Relaxed structures: Co2NiAl3

In Co2NiAl3, every Al atom was replaced by Si, Ge, In or Sn. Each began in the structure of Co2NiAl3, and the atoms and the lattice relaxed within its symmetry.

Co2NiAl3 (C2/m), relaxed in PBEsol (our DFT code):
{"group": "C2/m", "cell": {"a": 8.348, "b": 3.795, "c": 4.914, "beta": 114.59}, "sites": [["Al", "2a", 0, 0, 0], ["Al", "4i", 0.1565, 0.5, 0.7808], ["Co", "4i", 0.1584, 0.5, 0.2864], ["Ni", "2c", 0, 0, 0.5]]}

Co2NiAl3 (C2/m), relaxed in HISS+SOC (our DFT code):
{"group": "C2/m", "cell": {"a": 8.374, "b": 3.736, "c": 4.861, "beta": 114.53}, "sites": [["Al", "2a", 0, 0, 0], ["Al", "4i", 0.1591, 0.5, 0.7791], ["Co", "4i", 0.1524, 0.5, 0.2785], ["Ni", "2c", 0, 0, 0.5]]}

Co2NiSi3 (C2/m), relaxed in PBEsol (our DFT code):
{"group": "C2/m", "cell": {"a": 7.917, "b": 3.631, "c": 4.824, "beta": 109.33}, "sites": [["Co", "4i", 0.1413, 0.5, 0.2539], ["Ni", "2c", 0, 0, 0.5], ["Si", "2a", 0, 0, 0], ["Si", "4i", 0.1641, 0.5, 0.7645]]}

Co2NiSi3 (C2/m), relaxed in BEEF-vdW (VASP):
{"group": "C2/m", "cell": {"a": 8.027, "b": 3.664, "c": 4.871, "beta": 109.4}, "sites": [["Co", "4i", 0.142, 0.5, 0.2553], ["Ni", "2c", 0, 0, 0.5], ["Si", "2a", 0, 0, 0], ["Si", "4i", 0.165, 0.5, 0.7679]]}

Co2NiSi3 (C2/m), relaxed in r2SCAN (our DFT code):
{"group": "C2/m", "cell": {"a": 7.945, "b": 3.616, "c": 4.821, "beta": 109.42}, "sites": [["Co", "4i", 0.1416, 0.5, 0.2553], ["Ni", "2c", 0, 0, 0.5], ["Si", "2a", 0, 0, 0], ["Si", "4i", 0.164, 0.5, 0.7682]]}

Co2NiSi3 (C2/m), relaxed in HSE06 (our DFT code):
{"group": "C2/m", "cell": {"a": 7.952, "b": 3.573, "c": 4.822, "beta": 108.82}, "sites": [["Co", "4i", 0.1391, 0.5, 0.2542], ["Ni", "2c", 0, 0, 0.5], ["Si", "2a", 0, 0, 0], ["Si", "4i", 0.165, 0.5, 0.765]]}

Co2NiSi3 (C2/m), relaxed in HISS+SOC (our DFT code):
{"group": "C2/m", "cell": {"a": 7.913, "b": 3.532, "c": 4.803, "beta": 108.88}, "sites": [["Co", "4i", 0.1399, 0.5, 0.2559], ["Ni", "2c", 0, 0, 0.5], ["Si", "2a", 0, 0, 0], ["Si", "4i", 0.1647, 0.5, 0.7665]]}

Co2NiGe3 (C2/m), relaxed in BEEF-vdW (VASP):
{"group": "C2/m", "cell": {"a": 8.251, "b": 3.818, "c": 5.249, "beta": 106.9}, "sites": [["Co", "4i", 0.1306, 0.5, 0.2477], ["Ge", "2a", 0, 0, 0], ["Ge", "4i", 0.1688, 0.5, 0.7295], ["Ni", "2c", 0, 0, 0.5]]}

Co2NiGe3 (C2/m), relaxed in r2SCAN (our DFT code) (doubtful: it relaxed to a cell whose proportions differ from the given one's by over 8%):
{"group": "C2/m", "cell": {"a": 7.958, "b": 3.692, "c": 5.63, "beta": 108.4}, "sites": [["Co", "4i", 0.119, 0.5, 0.256], ["Ge", "2a", 0, 0, 0], ["Ge", "4i", 0.1736, 0.5, 0.703], ["Ni", "2c", 0, 0, 0.5]]}

Co2NiIn3 (C2/m), unstable to distortion according to a learned potential, relaxed in BEEF-vdW (VASP):
{"group": "C2/m", "cell": {"a": 9.325, "b": 4.182, "c": 5.437, "beta": 112.76}, "sites": [["Co", "4i", 0.162, 0.5, 0.2846], ["In", "2a", 0, 0, 0], ["In", "4i", 0.1563, 0.5, 0.763], ["Ni", "2c", 0, 0, 0.5]]}

Co2NiIn3 (C2/m), unstable to distortion according to a learned potential, relaxed in r2SCAN (our DFT code):
{"group": "C2/m", "cell": {"a": 9.143, "b": 4.102, "c": 5.351, "beta": 112.73}, "sites": [["Co", "4i", 0.1614, 0.5, 0.286], ["In", "2a", 0, 0, 0], ["In", "4i", 0.1562, 0.5, 0.7638], ["Ni", "2c", 0, 0, 0.5]]}

Co2NiIn3 (C2/m), unstable to distortion according to a learned potential, relaxed in HSE06 (our DFT code):
{"group": "C2/m", "cell": {"a": 9.192, "b": 4.081, "c": 5.312, "beta": 112.26}, "sites": [["Co", "4i", 0.1555, 0.5, 0.2782], ["In", "2a", 0, 0, 0], ["In", "4i", 0.1586, 0.5, 0.7604], ["Ni", "2c", 0, 0, 0.5]]}

Co2NiIn3 (C2/m), unstable to distortion according to a learned potential, relaxed in HISS+SOC (our DFT code):
{"group": "C2/m", "cell": {"a": 9.662, "b": 4.319, "c": 5.409, "beta": 118.7}, "sites": [["Co", "4i", 0.1969, 0.5, 0.3415], ["In", "2a", 0, 0, 0], ["In", "4i", 0.1418, 0.5, 0.7855], ["Ni", "2c", 0, 0, 0.5]]}

Co2NiSn3 (C2/m), relaxed in BEEF-vdW (VASP):
{"group": "C2/m", "cell": {"a": 9.046, "b": 4.038, "c": 5.573, "beta": 94.53}, "sites": [["Co", "4i", 0.091, 0.5, 0.2484], ["Ni", "2c", 0, 0, 0.5], ["Sn", "2a", 0, 0, 0], ["Sn", "4i", 0.1983, 0.5, 0.7]]}

Co2NiSn3 (C2/m), held on the lattice of Co2NiAl3, relaxed in PBEsol (our DFT code):
{"group": "C2/m", "cell": {"a": 8.348, "b": 3.795, "c": 4.914, "beta": 114.59}, "sites": [["Co", "4i", 0.1685, 0.5, 0.2848], ["Ni", "2c", 0, 0, 0.5], ["Sn", "2a", 0, 0, 0], ["Sn", "4i", 0.1536, 0.5, 0.7647]]}

Co2NiSn3 (C2/m), held on the lattice of Co2NiAl3, relaxed in BEEF-vdW (VASP):
{"group": "C2/m", "cell": {"a": 8.467, "b": 3.839, "c": 4.974, "beta": 114.59}, "sites": [["Co", "4i", 0.1689, 0.5, 0.2862], ["Ni", "2c", 0, 0, 0.5], ["Sn", "2a", 0, 0, 0], ["Sn", "4i", 0.1537, 0.5, 0.7657]]}

Co2NiSn3 (C2/m), held on the lattice of Co2NiAl3, relaxed in r2SCAN (our DFT code):
{"group": "C2/m", "cell": {"a": 8.36, "b": 3.8, "c": 4.916, "beta": 114.86}, "sites": [["Co", "4i", 0.1688, 0.5, 0.2854], ["Ni", "2c", 0, 0, 0.5], ["Sn", "2a", 0, 0, 0], ["Sn", "4i", 0.1533, 0.5, 0.7652]]}

Co2NiSn3 (C2/m), held on the lattice of Co2NiAl3, relaxed in HSE06 (our DFT code):
{"group": "C2/m", "cell": {"a": 8.391, "b": 3.763, "c": 4.895, "beta": 114.43}, "sites": [["Co", "4i", 0.1686, 0.5, 0.2844], ["Ni", "2c", 0, 0, 0.5], ["Sn", "2a", 0, 0, 0], ["Sn", "4i", 0.1541, 0.5, 0.7644]]}

Co2NiSn3 (C2/m), held on the lattice of Co2NiAl3, relaxed in HISS+SOC (our DFT code):
{"group": "C2/m", "cell": {"a": 8.372, "b": 3.737, "c": 4.862, "beta": 114.51}, "sites": [["Co", "4i", 0.1681, 0.5, 0.2841], ["Ni", "2c", 0, 0, 0.5], ["Sn", "2a", 0, 0, 0], ["Sn", "4i", 0.1544, 0.5, 0.7648]]}
